Orthorhombic Nb2InSn3 from first principles

Nb2InSn3 was built from NbSn2 (Fddd) by replacing 25% of the Sn by Pb in an ordered pattern, then replacing Pb by In.

Method
We optimised the atoms and lattice with plane-wave r2SCAN in our DFT code, keeping the symmetry. We then ran the hybrid HISS+SOC (our DFT code) on the result. For comparison we relaxed it with the hybrid HSE06 (our DFT code) and PBEsol (our DFT code).

Computing times, on virtual CPUs of a shared AMD EPYC server
Method | k-points | One run
r2SCAN (our DFT code) | 6×6×6 | 2.7 min on 1 CPU
r2SCAN (VASP) | 6×6×6 | not given
PBEsol (our DFT code) | 6×6×6 | 1.8 min on 1 CPU
rMS-RPBEl (VASP) | 6×6×6 | not given
r2SCAN+rVV10 (our DFT code) | 6×6×6 | 63 s on 2 CPUs
HISS+SOC (our DFT code) | 6×6×6 | 12 min on 16 CPUs
HSE06 (our DFT code) | 6×6×6 | 98 s on 12 CPUs
One run is the wall time to compute the 12-atom cell from scratch, at fixed geometry with those k-points, plus any analysis of its bands, orbitals and charges, which differs between methods.

HSE06 tends to make a metal's bands too wide and its moments too large, so a GGA is often nearer to measurement. HISS+SOC tends to make a metal's bands too wide and its moments too large, so a GGA is often nearer to measurement. HISS is a doubly range-separated hybrid on PBE, with exact exchange only at middle range. The density of states is a broadened average over interpolated bands, and can be 20% or more from the value at the Fermi level itself.

Structure
The crystal is orthorhombic (Fdd2). Its primitive cell in extended XYZ format, in Å:
12
Lattice="5.7056 0 0 -2.8528 -4.9354 0 -2.8528 0 -9.7639" pbc="T T T"
Nb -1.483 -2.465 -2.384
Nb -0.057 -4.933 -2.498
Nb -1.37 -2.465 -7.38
Nb -2.796 -4.933 -7.266
In -1.426 -0.801 -4.882
In 0 -3.269 0
Sn 2.853 -1.623 0
Sn -1.426 -4.091 -4.882
Sn 1.466 -2.492 -6.644
Sn 2.892 -0.024 -8.002
Sn 1.387 -2.492 -3.12
Sn -0.039 -0.024 -1.762

Properties
Property | Method and value
Formation energy (eV/atom) | r2SCAN gives −0.086, HSE06 gives −0.134, PBEsol gives −0.137
Volume per atom (Å³) | r2SCAN gives 22.91, HSE06 gives 22.63, PBEsol gives 22.22
Density of states within 0.4 eV of E_F (states/eV per atom) | r2SCAN gives 0.46, HSE06 gives 0.36, PBEsol gives 0.54, HISS+SOC gives 0.35

It has no band gap in r2SCAN, and the states at the Fermi level are mainly Nb d and Sn p. It has none in HISS+SOC or HSE06 either.

Stability
At 0 K, the machine-learned potential PET-MAD-S 1.6 finds it unstable, with imaginary vibration at the zone centre (down to 40i cm⁻¹).